Relaxed structures: GaAl4As4Sb

In GaAl4As4Sb, one Al atom in 12 (next to 2 As and 2 Sb) was replaced by B or In. All runs used one cell of 30 atoms, in which the atoms and the lattice relaxed.

GaAl4As4Sb (F222), relaxed in HSE06 (VASP):
{"group": "F222", "cell": {"a": 5.773, "b": 5.777, "c": 28.881}, "sites": [["Al", "8g", 0, 0, 0.0967], ["Al", "8g", 0, 0, 0.3065], ["As", "8h", 0.25, 0.25, 0.0486], ["As", "8h", 0.25, 0.25, 0.6451], ["Ga", "4b", 0, 0, 0.5], ["Sb", "4c", 0.25, 0.25, 0.25]]}

GaAl4As4Sb (started in F222), relaxed in PBEsol (VASP):
{"group": "I-4m2", "cell": {"a": 4.085, "c": 28.869}, "sites": [["Al", "4e", 0, 0, 0.0965], ["Al", "4e", 0, 0, 0.3066], ["As", "4f", 0, 0.5, 0.0484], ["As", "4f", 0, 0.5, 0.6449], ["Ga", "2b", 0, 0, 0.5], ["Sb", "2c", 0, 0.5, 0.25]]}

GaAl4As4Sb (started in F222), relaxed in r2SCAN (VASP):
{"group": "I-4m2", "cell": {"a": 4.086, "c": 28.879}, "sites": [["Al", "4e", 0, 0, 0.0965], ["Al", "4e", 0, 0, 0.3066], ["As", "4f", 0, 0.5, 0.0485], ["As", "4f", 0, 0.5, 0.6449], ["Ga", "2b", 0, 0, 0.5], ["Sb", "2c", 0, 0.5, 0.25]]}

B substituting for Al (next to 2 As and 2 Sb) in GaAl4As4Sb (F222), 1 in 12, relaxed in HSE06 (VASP):
30
Lattice="4.0458 4.0371 0 4.0473 -8.0756 0 -2.0229 -2.0185 -14.2775" pbc="T T T"
Ga 4.028 -8.068 -14.245
Ga 0 -4.038 -14.249
Ga 4.066 -4.046 -14.245
As 2.024 -8.075 -12.797
As 2.046 -4.007 -12.85
As 2.001 -0.031 -12.85
Al 2 -6.005 -11.443
Al 2.023 -2.019 -11.388
Al 2.047 1.967 -11.443
As 4.047 -6.057 -10.106
As -0.006 -2.258 -9.967
As 4.053 -1.78 -9.967
Al 4.018 -3.969 -8.751
Al 0.029 -0.069 -8.751
B 4.046 0 -8.742
Sb 1.822 -4.04 -7.334
Sb 2.225 0.002 -7.334
Sb 6.07 -4.038 -7.139
Al 2.023 -2.019 -5.661
Al 1.987 -6.006 -5.591
Al 2.06 1.968 -5.591
As 4.047 -6.057 -4.222
As 4.017 -2.029 -4.193
As 4.076 2.028 -4.193
Al 4.036 -8.067 -2.793
Al 4.058 -4.046 -2.793
Al 4.046 0 -2.782
As 2.038 -4.049 -1.388
As 6.07 -4.038 -1.387
As 2.009 0.01 -1.388

B substituting for Al (next to 2 As and 2 Sb) in GaAl4As4Sb (F222), 1 in 12, relaxed in PBEsol (VASP):
30
Lattice="4.0494 4.0408 0 4.0452 -8.0773 0 -2.0247 -2.0204 -14.2725" pbc="T T T"
Ga 4.024 -8.069 -14.238
Ga -0.001 -4.039 -14.244
Ga 4.068 -4.046 -14.238
As 2.046 -4.005 -12.853
As 2 -0.033 -12.853
As 2.021 -8.078 -12.794
Al 1.995 -6.004 -11.444
Al 2.023 -2.019 -11.384
Al 2.051 1.966 -11.444
As 4.046 -6.058 -10.108
As -0.008 -2.268 -9.965
As 4.054 -1.77 -9.965
Al 4.021 -3.965 -8.755
Al 0.026 -0.072 -8.755
B 4.048 0.001 -8.742
Sb 1.818 -4.042 -7.338
Sb 2.229 0.004 -7.338
Sb 6.071 -4.037 -7.132
Al 2.023 -2.019 -5.662
Al 1.984 -6.002 -5.585
Al 2.063 1.964 -5.585
As 4.046 -6.058 -4.218
As 4.014 -2.027 -4.187
As 4.082 2.03 -4.187
Al 4.033 -8.069 -2.787
Al 4.059 -4.047 -2.787
Al 4.048 0.001 -2.773
As 2.039 -4.051 -1.379
As 6.071 -4.037 -1.378
As 2.007 0.013 -1.379

B substituting for Al (next to 2 As and 2 Sb) in GaAl4As4Sb (F222), 1 in 12, relaxed in r2SCAN (VASP):
30
Lattice="4.0508 4.0429 0 4.0479 -8.0829 0 -2.0254 -2.0215 -14.282" pbc="T T T"
Ga 4.027 -8.075 -14.251
Ga -0.001 -4.042 -14.254
Ga 4.069 -4.049 -14.251
As 2.047 -4.012 -12.858
As 2.002 -0.029 -12.858
As 2.023 -8.083 -12.805
Al 2 -6.011 -11.454
Al 2.049 1.97 -11.454
Al 2.024 -2.02 -11.401
As 4.048 -6.062 -10.117
As -0.007 -2.254 -9.981
As 4.056 -1.787 -9.981
Al 4.021 -3.974 -8.76
Al 0.027 -0.067 -8.76
B 4.05 0.001 -8.747
Sb 1.829 -4.044 -7.33
Sb 2.219 0.003 -7.33
Sb 6.074 -4.041 -7.141
Al 2.024 -2.02 -5.653
Al 1.988 -6.014 -5.585
Al 2.061 1.973 -5.585
As 4.048 -6.062 -4.215
As 4.021 -2.029 -4.187
As 4.079 2.031 -4.187
Al 4.037 -8.075 -2.788
Al 4.059 -4.049 -2.788
Al 4.05 0.001 -2.776
As 2.038 -4.052 -1.386
As 6.074 -4.041 -1.385
As 2.01 0.011 -1.386

In substituting for Al (next to 2 As and 2 Sb) in GaAl4As4Sb (F222), 1 in 12, relaxed in HSE06 (VASP):
30
Lattice="4.0975 4.1021 0 4.1008 -8.2074 0 -2.0488 -2.051 -14.5047" pbc="T T T"
As 2.051 -8.207 -13.13
As 2.042 -4.114 -13.11
As 2.058 0.01 -13.11
Al 2.059 -6.173 -11.728
Al 6.141 -6.138 -11.728
Al 2.05 -2.052 -11.746
As 4.097 -2.151 -10.372
As 0.003 -1.953 -10.372
As 4.1 -6.156 -10.309
Al 4.087 -8.184 -8.9
Al 4.113 -4.127 -8.9
In 4.099 -0.001 -8.864
Sb 6.149 -4.105 -7.257
Sb 2.156 -4.102 -7.17
Sb 1.944 -0.002 -7.17
Al 2.064 -6.176 -5.591
Al 6.137 -6.136 -5.591
Al 2.05 -2.052 -5.561
As 4.1 -6.156 -4.177
As 4.111 -2.048 -4.188
As 4.086 2.046 -4.188
Al 4.095 -4.101 -2.793
Al 0.004 -0.003 -2.793
Al 4.099 -0.001 -2.796
As 2.045 -4.099 -1.411
As 6.149 -4.105 -1.412
As 2.055 -0.005 -1.411
Ga 2.05 -2.052 -0.011
Ga 6.141 -2.05 -0.013
Ga 2.056 2.048 -0.013

In substituting for Al (next to 2 As and 2 Sb) in GaAl4As4Sb (F222), 1 in 12, relaxed in PBEsol (VASP):
30
Lattice="4.1001 4.1041 0 4.0988 -8.2069 0 -2.05 -2.0521 -14.4939" pbc="T T T"
As 2.049 -8.207 -13.128
As 2.041 -4.113 -13.107
As 2.058 0.01 -13.107
Al 2.058 -6.172 -11.725
Al 6.14 -6.138 -11.725
Al 2.05 -2.052 -11.742
As 4.098 -2.145 -10.368
As 0.002 -1.958 -10.368
As 4.099 -6.155 -10.309
Al 4.085 -8.185 -8.9
Al 4.113 -4.125 -8.9
In 4.1 0 -8.856
Sb 6.149 -4.103 -7.253
Sb 2.156 -4.102 -7.166
Sb 1.943 -0.001 -7.166
Al 2.062 -6.177 -5.583
Al 6.136 -6.133 -5.583
Al 2.05 -2.052 -5.552
As 4.099 -6.155 -4.169
As 4.112 -2.047 -4.18
As 4.087 2.048 -4.18
Al 4.094 -4.1 -2.785
Al 0.005 -0.003 -2.785
Al 4.1 0 -2.788
As 2.044 -4.098 -1.402
As 6.149 -4.103 -1.403
As 2.056 -0.005 -1.402
Ga 2.05 -2.052 -0.009
Ga 6.142 -2.048 -0.013
Ga 2.057 2.049 -0.013

In substituting for Al (next to 2 As and 2 Sb) in GaAl4As4Sb (F222), 1 in 12, relaxed in r2SCAN (VASP):
30
Lattice="4.1014 4.1059 0 4.1007 -8.211 0 -2.0507 -2.0529 -14.5023" pbc="T T T"
As 2.05 -8.211 -13.131
As 2.041 -4.116 -13.111
As 2.06 0.01 -13.111
Al 2.059 -6.176 -11.732
Al 6.143 -6.141 -11.732
Al 2.05 -2.053 -11.749
As 4.099 -2.153 -10.378
As 0.002 -1.952 -10.378
As 4.101 -6.158 -10.314
Al 4.087 -8.188 -8.905
Al 4.114 -4.129 -8.905
In 4.101 0 -8.865
Sb 6.152 -4.105 -7.256
Sb 2.158 -4.104 -7.167
Sb 1.943 -0.001 -7.167
Al 2.063 -6.179 -5.584
Al 6.139 -6.137 -5.584
Al 2.05 -2.053 -5.554
As 4.101 -6.158 -4.171
As 4.113 -2.048 -4.181
As 4.09 2.049 -4.181
Al 4.096 -4.103 -2.787
Al 0.005 -0.003 -2.787
Al 4.101 0 -2.791
As 2.045 -4.101 -1.408
As 6.152 -4.105 -1.409
As 2.056 -0.005 -1.408
Ga 2.05 -2.053 -0.011
Ga 6.144 -2.049 -0.013
Ga 2.058 2.05 -0.013
